Orthorhombic Ga2Al2Sb3P7 from first principles

Ga2Al2Sb3P7 was derived from Ga2Al5P7 (Imm2; itself made from AlP by substitution) by replacing 60% of the Al by In in an ordered pattern, then replacing In by Sb.

How was it computed?
Structure relaxed by PBEsol in our DFT code. Relaxed separately: the hybrid HSE06 (our DFT code) and the machine-learned potential SevenNet-0.

Computing times, on virtual CPUs of a shared Intel Xeon server
Method | k-points | One run
PBEsol (our DFT code) | 7×7×7 | 2.2 min on 4 CPUs
r2SCAN (our DFT code) | 7×7×7 | 3.3 min on 2 CPUs
TASK (VASP) | 7×7×7 | not given
HSE06 (our DFT code) | 7×7×7 | 6.6 min on 16 CPUs
SevenNet-0 | n/a | under 1 s on 1 CPU
One run is the wall time to compute the 14-atom cell from scratch, at fixed geometry with those k-points, plus any analysis of its bands, orbitals and charges, which differs between methods.

A machine-learned potential finds that this structure, once disturbed, distorts and gains at least 55 meV per atom. The formation energy's elemental references include orthorhombic P. HSE06 tends to make a metal's bands too wide and its moments too large, so a GGA is often nearer to measurement. The density of states is a broadened average over interpolated bands, and can be 20% or more from the value at the Fermi level itself.

Where are the atoms?
data_Ga2Al2Sb3P7
_symmetry_space_group_name_H-M 'Imm2'
_symmetry_Int_Tables_number 44
_cell_length_a 3.868
_cell_length_b 27.409
_cell_length_c 6.068
_cell_angle_alpha 90
_cell_angle_beta 90
_cell_angle_gamma 90
loop_
_atom_site_label
_atom_site_fract_x
_atom_site_fract_y
_atom_site_fract_z
Sb1 0 0.3394 0.999
Al1 0 0.0764 0.9421
Sb2 0.5 0 0.431
P1 0 0.1355 0.2274
P2 0 0.4197 0.2179
P3 0 0 0.1266
P4 0 0.2726 0.3763
Ga1 0 0.216 0.0835

What is known of its stability?
At 0 K, PBEsol finds a vibration that is very soft or unstable.

What does the calculation predict?
Property | PBEsol | HSE06 | SevenNet-0
Formation energy (eV/atom) | −0.024 | −0.057 | −0.207
Volume per atom (Å³) | 22.98 | 23.51 | 23.65
Bulk modulus (GPa) | n/a | n/a | 60
Density of states within 0.4 eV of E_F (states/eV per atom) | 0.28 | 0.16 | n/a
Highest phonon at Γ (cm⁻¹) | 414 | n/a | 377

It has no band gap in PBEsol. It has none in HSE06 either.